Relaxed structures from a DFT study of 3C-SiC (F-43m) with Sb on 0.926% of the Si sites (4.5×10²⁰ cm⁻³); periodic array of neutral dopants, at the undoped r2SCAN lattice

They can include metastable forms, forms that only their symmetry keeps from distorting, and reference structures, such as a clean host or a free molecule. Many lattices were held, and may come from another functional.

A doped cell (108 C, 1 Sb and 107 Si atoms), relaxed in r2SCAN on the undoped crystal's lattice:
216
Lattice="13.07 0 0 0 13.07 0 0 0 13.07" pbc="T T T"
Sb 0 0 0
Si 4.364 0 0
Si 8.706 0 0
Si 6.535 2.181 0
Si 10.848 2.223 0.004
Si 0 4.364 0
Si 4.369 4.369 0
Si 8.701 4.369 0
Si 2.181 6.535 0
Si 6.535 6.535 0
Si 10.889 6.535 0
Si 0 8.706 0
Si 4.369 8.701 0
Si 8.701 8.701 0
Si 2.223 10.848 0.004
Si 6.535 10.889 0
C 5.447 1.09 1.09
C 9.802 1.09 1.09
C 3.288 3.288 1.096
C 7.623 3.27 1.09
C 11.981 3.268 1.09
C 1.09 5.447 1.09
C 9.8 5.447 1.09
C 5.451 5.451 1.091
C 3.27 7.623 1.09
C 7.619 7.619 1.091
C 11.98 7.623 1.09
C 1.09 9.802 1.09
C 5.447 9.8 1.09
C 9.782 9.782 1.096
C 3.268 11.981 1.09
C 7.623 11.98 1.09
C 1.191 1.191 1.191
C 11.879 11.879 1.191
Si 6.535 0 2.181
Si 10.848 0.004 2.223
Si 4.368 2.184 2.184
Si 8.707 2.183 2.183
Si 13.066 2.223 2.223
Si 2.184 4.368 2.184
Si 6.536 4.36 2.181
Si 10.887 4.363 2.183
Si 0 6.535 2.181
Si 4.36 6.536 2.181
Si 8.71 6.534 2.181
Si 2.183 8.707 2.183
Si 6.534 8.71 2.181
Si 10.886 8.702 2.184
Si 0.004 10.848 2.223
Si 4.363 10.887 2.183
Si 8.702 10.886 2.184
Si 2.223 13.066 2.223
C 3.288 1.096 3.288
C 7.623 1.09 3.27
C 11.981 1.09 3.268
C 1.096 3.288 3.288
C 5.45 3.271 3.271
C 9.801 3.269 3.269
C 3.271 5.45 3.271
C 7.624 5.446 3.269
C 11.98 5.447 3.27
C 1.09 7.623 3.27
C 5.446 7.624 3.269
C 9.799 7.62 3.271
C 3.269 9.801 3.269
C 7.62 9.799 3.271
C 11.974 9.782 3.288
C 1.09 11.981 3.268
C 5.447 11.98 3.27
C 9.782 11.974 3.288
Si 0 0 4.364
Si 4.369 0 4.369
Si 8.701 0 4.369
Si 2.184 2.184 4.368
Si 6.536 2.181 4.36
Si 10.887 2.183 4.363
Si 0 4.369 4.369
Si 4.359 4.359 4.359
Si 8.711 4.359 4.359
Si 2.181 6.536 4.36
Si 6.535 6.535 4.358
Si 10.889 6.534 4.36
Si 0 8.701 4.369
Si 4.359 8.711 4.359
Si 8.711 8.711 4.359
Si 2.183 10.887 4.363
Si 6.534 10.889 4.36
Si 10.886 10.886 4.368
C 1.09 1.09 5.447
C 9.8 1.09 5.447
C 3.271 3.271 5.45
C 7.624 3.269 5.446
C 11.98 3.27 5.447
C 5.447 5.447 5.447
C 9.801 5.446 5.446
C 3.269 7.624 5.446
C 7.623 7.623 5.447
C 1.09 9.8 5.447
C 5.446 9.801 5.446
C 9.799 9.799 5.45
C 3.27 11.98 5.447
C 11.98 11.98 5.447
C 5.451 1.091 5.451
C 1.091 5.451 5.451
C 11.979 7.619 5.451
C 7.619 11.979 5.451
Si 2.181 0 6.535
Si 6.535 0 6.535
Si 10.889 0 6.535
Si 0 2.181 6.535
Si 4.36 2.181 6.536
Si 8.71 2.181 6.534
Si 2.181 4.36 6.536
Si 6.535 4.358 6.535
Si 10.889 4.36 6.534
Si 0 6.535 6.535
Si 4.358 6.535 6.535
Si 8.712 6.535 6.535
Si 2.181 8.71 6.534
Si 6.535 8.712 6.535
Si 10.889 8.71 6.536
Si 0 10.889 6.535
Si 4.36 10.889 6.534
Si 8.71 10.889 6.536
C 3.27 1.09 7.623
C 7.619 1.091 7.619
C 11.98 1.09 7.623
C 1.09 3.27 7.623
C 5.446 3.269 7.624
C 9.799 3.271 7.62
C 3.269 5.446 7.624
C 7.623 5.447 7.623
C 11.979 5.451 7.619
C 1.091 7.619 7.619
C 5.447 7.623 7.623
C 9.801 7.624 7.624
C 3.271 9.799 7.62
C 7.624 9.801 7.624
C 11.98 9.8 7.623
C 1.09 11.98 7.623
C 5.451 11.979 7.619
C 9.8 11.98 7.623
Si 0 0 8.706
Si 4.369 0 8.701
Si 8.701 0 8.701
Si 2.183 2.183 8.707
Si 6.534 2.181 8.71
Si 10.886 2.184 8.702
Si 0 4.369 8.701
Si 4.359 4.359 8.711
Si 8.711 4.359 8.711
Si 2.181 6.534 8.71
Si 6.535 6.535 8.712
Si 10.889 6.536 8.71
Si 0 8.701 8.701
Si 4.359 8.711 8.711
Si 8.711 8.711 8.711
Si 2.184 10.886 8.702
Si 6.536 10.889 8.71
Si 10.887 10.887 8.707
C 1.09 1.09 9.802
C 5.447 1.09 9.8
C 9.782 1.096 9.782
C 3.269 3.269 9.801
C 7.62 3.271 9.799
C 11.974 3.288 9.782
C 1.09 5.447 9.8
C 5.446 5.446 9.801
C 9.799 5.45 9.799
C 3.271 7.62 9.799
C 7.624 7.624 9.801
C 11.98 7.623 9.8
C 1.096 9.782 9.782
C 5.45 9.799 9.799
C 9.801 9.801 9.801
C 3.288 11.974 9.782
C 7.623 11.98 9.8
C 11.981 11.981 9.802
Si 2.223 0.004 10.848
Si 0.004 2.223 10.848
Si 13.066 10.848 10.848
Si 10.848 13.066 10.848
Si 6.535 0 10.889
Si 4.363 2.183 10.887
Si 8.702 2.184 10.886
Si 2.183 4.363 10.887
Si 6.534 4.36 10.889
Si 10.886 4.368 10.886
Si 0 6.535 10.889
Si 4.36 6.534 10.889
Si 8.71 6.536 10.889
Si 2.184 8.702 10.886
Si 6.536 8.71 10.889
Si 10.887 8.707 10.887
Si 4.368 10.886 10.886
Si 8.707 10.887 10.887
C 11.879 1.191 11.879
C 1.191 11.879 11.879
C 3.268 1.09 11.981
C 7.623 1.09 11.98
C 1.09 3.268 11.981
C 5.447 3.27 11.98
C 9.782 3.288 11.974
C 3.27 5.447 11.98
C 11.98 5.447 11.98
C 7.619 5.451 11.979
C 1.09 7.623 11.98
C 5.451 7.619 11.979
C 9.8 7.623 11.98
C 3.288 9.782 11.974
C 7.623 9.8 11.98
C 11.981 9.802 11.981
C 5.447 11.98 11.98
C 9.802 11.981 11.981
Si 2.223 2.223 13.066
Si 10.848 10.848 13.066
